Relaxed structures: IrCu5Al6

In IrCu5Al6, one Cu atom in 10 (next to 8 Al, 5 Cu and 1 Ir) was replaced by Li, Fe or Au. All runs used one cell of 24 atoms, in which the atoms and the lattice relaxed.

IrCu5Al6 (Pmmm), relaxed in PBEsol:
{"group": "Pmmm", "cell": {"a": 2.962, "b": 6.016, "c": 8.73}, "sites": [["Al", "2m", 0, 0.2402, 0], ["Al", "4u", 0, 0.2568, 0.3328], ["Cu", "1h", 0.5, 0.5, 0.5], ["Cu", "2s", 0.5, 0, 0.1718], ["Cu", "2t", 0.5, 0.5, 0.157], ["Ir", "1d", 0.5, 0, 0.5]]}

Li substituting for Cu (next to 8 Al, 5 Cu and 1 Ir) in IrCu5Al6 (Pmmm), 1 in 10, relaxed in PBEsol:
24
Lattice="5.9338 0 0 0 -6.0525 0 -2.9669 0 -8.7031" pbc="T T T"
Al -2.95 -4.583 -8.694
Al -0.017 -4.583 -8.694
Al -2.95 -1.47 -8.694
Al -0.017 -1.47 -8.694
Cu -1.483 -3.026 -7.328
Cu 1.483 -3.026 -7.314
Cu 1.483 0 -7.257
Cu -1.483 0 -7.187
Al 0.003 -4.506 -5.802
Al 2.964 -4.506 -5.802
Al 0.003 -1.547 -5.802
Al 2.964 -1.547 -5.802
Cu -1.483 -3.026 -4.39
Ir 1.483 0 -4.361
Cu 1.483 -3.026 -4.337
Ir 4.45 0 -4.322
Al -0.001 -4.488 -2.906
Al 2.968 -4.488 -2.906
Al -0.001 -1.564 -2.906
Al 2.968 -1.564 -2.906
Cu 1.483 0 -1.492
Li 4.45 0 -1.499
Cu 1.483 -3.026 -1.385
Cu 4.45 -3.026 -1.363

Fe substituting for Cu (next to 8 Al, 5 Cu and 1 Ir) in IrCu5Al6 (Pmmm), 1 in 10, spin-polarized, relaxed in PBEsol:
24
Lattice="5.8873 0 0 0 -5.9244 0 -2.9436 0 -8.8281" pbc="T T T"
Cu -1.472 -2.962 -7.45
Cu 1.472 -2.962 -7.438
Cu 1.472 0 -7.369
Cu -1.472 0 -7.284
Al 0.024 -4.403 -5.891
Al 2.919 -4.403 -5.891
Al 0.024 -1.522 -5.891
Al 2.919 -1.522 -5.891
Cu -1.472 -2.962 -4.454
Ir -1.472 0 -4.448
Ir 1.472 0 -4.41
Cu 1.472 -2.962 -4.302
Al -0.05 -4.45 -2.9
Al 2.993 -4.45 -2.9
Al -0.05 -1.474 -2.9
Al 2.993 -1.474 -2.9
Cu 1.472 0 -1.534
Fe 4.415 0 -1.468
Cu 1.472 -2.962 -1.436
Cu 4.415 -2.962 -1.383
Al -0.008 -4.511 -0.035
Al 2.952 -4.511 -0.035
Al -0.008 -1.413 -0.035
Al 2.952 -1.413 -0.035

Au substituting for Cu (next to 8 Al, 5 Cu and 1 Ir) in IrCu5Al6 (Pmmm), 1 in 10, relaxed in PBEsol:
24
Lattice="5.941 0 0 0 -6.0375 0 -2.9705 0 -8.847" pbc="T T T"
Al -2.922 -4.541 -8.795
Al -0.048 -4.541 -8.795
Al -2.922 -1.497 -8.795
Al -0.048 -1.497 -8.795
Cu -1.485 -3.019 -7.36
Cu 1.485 -3.019 -7.428
Cu -1.485 0 -7.324
Cu 1.485 0 -7.325
Al 0.006 -4.521 -5.907
Al 2.965 -4.521 -5.907
Al 0.006 -1.517 -5.907
Al 2.965 -1.517 -5.907
Cu -1.485 -3.019 -4.488
Cu 1.485 -3.019 -4.535
Ir -1.485 0 -4.449
Ir 1.485 0 -4.396
Al 0.027 -4.44 -2.993
Al 2.944 -4.44 -2.993
Al 0.027 -1.598 -2.993
Al 2.944 -1.598 -2.993
Cu 1.485 0 -1.527
Au 4.456 0 -1.482
Cu 1.485 -3.019 -1.394
Cu 4.456 -3.019 -1.368
